Relaxed structures: TaW6Ru

In TaW6Ru, every Ru atom was replaced by Ti or Nb. Each began in the structure of TaW6Ru, and the atoms and the lattice relaxed within its symmetry.

TaW6Ru (P4/mmm), relaxed in vdW-DF3-opt1 (Quantum ESPRESSO):
{"group": "P4/mmm", "cell": {"a": 4.472, "c": 6.316}, "sites": [["Ru", "1d", 0.5, 0.5, 0.5], ["Ta", "1a", 0, 0, 0], ["W", "1b", 0, 0, 0.5], ["W", "1c", 0.5, 0.5, 0], ["W", "4i", 0, 0.5, 0.2506]]}

TaW6Ru (P4/mmm), relaxed in rSCAN (VASP):
{"group": "P4/mmm", "cell": {"a": 4.464, "c": 6.307}, "sites": [["Ru", "1d", 0.5, 0.5, 0.5], ["Ta", "1a", 0, 0, 0], ["W", "1b", 0, 0, 0.5], ["W", "1c", 0.5, 0.5, 0], ["W", "4i", 0, 0.5, 0.2514]]}

TaW6Ru (P4/mmm), relaxed in rev-vdW-DF2 (CP2K):
{"group": "P4/mmm", "cell": {"a": 4.48, "c": 6.326}, "sites": [["Ru", "1d", 0.5, 0.5, 0.5], ["Ta", "1a", 0, 0, 0], ["W", "1b", 0, 0, 0.5], ["W", "1c", 0.5, 0.5, 0], ["W", "4i", 0, 0.5, 0.2509]]}

TaW6Ti (P4/mmm), relaxed in PBEsol (our DFT code):
{"group": "P4/mmm", "cell": {"a": 4.467, "c": 6.326}, "sites": [["Ta", "1a", 0, 0, 0], ["Ti", "1d", 0.5, 0.5, 0.5], ["W", "1b", 0, 0, 0.5], ["W", "1c", 0.5, 0.5, 0], ["W", "4i", 0, 0.5, 0.2518]]}

TaW6Ti (P4/mmm), relaxed in vdW-DF3-opt1 (Quantum ESPRESSO):
{"group": "P4/mmm", "cell": {"a": 4.48, "c": 6.341}, "sites": [["Ta", "1a", 0, 0, 0], ["Ti", "1d", 0.5, 0.5, 0.5], ["W", "1b", 0, 0, 0.5], ["W", "1c", 0.5, 0.5, 0], ["W", "4i", 0, 0.5, 0.2518]]}

TaW6Ti (P4/mmm), relaxed in HSE06 (our DFT code):
{"group": "P4/mmm", "cell": {"a": 4.477, "c": 6.364}, "sites": [["Ta", "1a", 0, 0, 0], ["Ti", "1d", 0.5, 0.5, 0.5], ["W", "1b", 0, 0, 0.5], ["W", "1c", 0.5, 0.5, 0], ["W", "4i", 0, 0.5, 0.2514]]}

TaW6Ti (P4/mmm), relaxed in rev-vdW-DF2 (CP2K):
{"group": "P4/mmm", "cell": {"a": 4.49, "c": 6.358}, "sites": [["Ta", "1a", 0, 0, 0], ["Ti", "1d", 0.5, 0.5, 0.5], ["W", "1b", 0, 0, 0.5], ["W", "1c", 0.5, 0.5, 0], ["W", "4i", 0, 0.5, 0.2517]]}

TaW6Nb (P4/mmm), relaxed in PBEsol (our DFT code):
{"group": "P4/mmm", "cell": {"a": 4.498, "c": 6.347}, "sites": [["Nb", "1d", 0.5, 0.5, 0.5], ["Ta", "1a", 0, 0, 0], ["W", "1b", 0, 0, 0.5], ["W", "1c", 0.5, 0.5, 0], ["W", "4i", 0, 0.5, 0.2504]]}

TaW6Nb (P4/mmm), relaxed in vdW-DF3-opt1 (Quantum ESPRESSO):
{"group": "P4/mmm", "cell": {"a": 4.51, "c": 6.368}, "sites": [["Nb", "1d", 0.5, 0.5, 0.5], ["Ta", "1a", 0, 0, 0], ["W", "1b", 0, 0, 0.5], ["W", "1c", 0.5, 0.5, 0], ["W", "4i", 0, 0.5, 0.2504]]}

TaW6Nb (P4/mmm), relaxed in rSCAN (VASP):
{"group": "P4/mmm", "cell": {"a": 4.51, "c": 6.363}, "sites": [["Nb", "1d", 0.5, 0.5, 0.5], ["Ta", "1a", 0, 0, 0], ["W", "1b", 0, 0, 0.5], ["W", "1c", 0.5, 0.5, 0], ["W", "4i", 0, 0.5, 0.2501]]}

TaW6Nb (P4/mmm), relaxed in HSE06 (our DFT code):
{"group": "P4/mmm", "cell": {"a": 4.506, "c": 6.386}, "sites": [["Nb", "1d", 0.5, 0.5, 0.5], ["Ta", "1a", 0, 0, 0], ["W", "1b", 0, 0, 0.5], ["W", "1c", 0.5, 0.5, 0], ["W", "4i", 0, 0.5, 0.2507]]}

TaW6Nb (P4/mmm), relaxed in rev-vdW-DF2 (CP2K):
{"group": "P4/mmm", "cell": {"a": 4.521, "c": 6.378}, "sites": [["Nb", "1d", 0.5, 0.5, 0.5], ["Ta", "1a", 0, 0, 0], ["W", "1b", 0, 0, 0.5], ["W", "1c", 0.5, 0.5, 0], ["W", "4i", 0, 0.5, 0.2503]]}
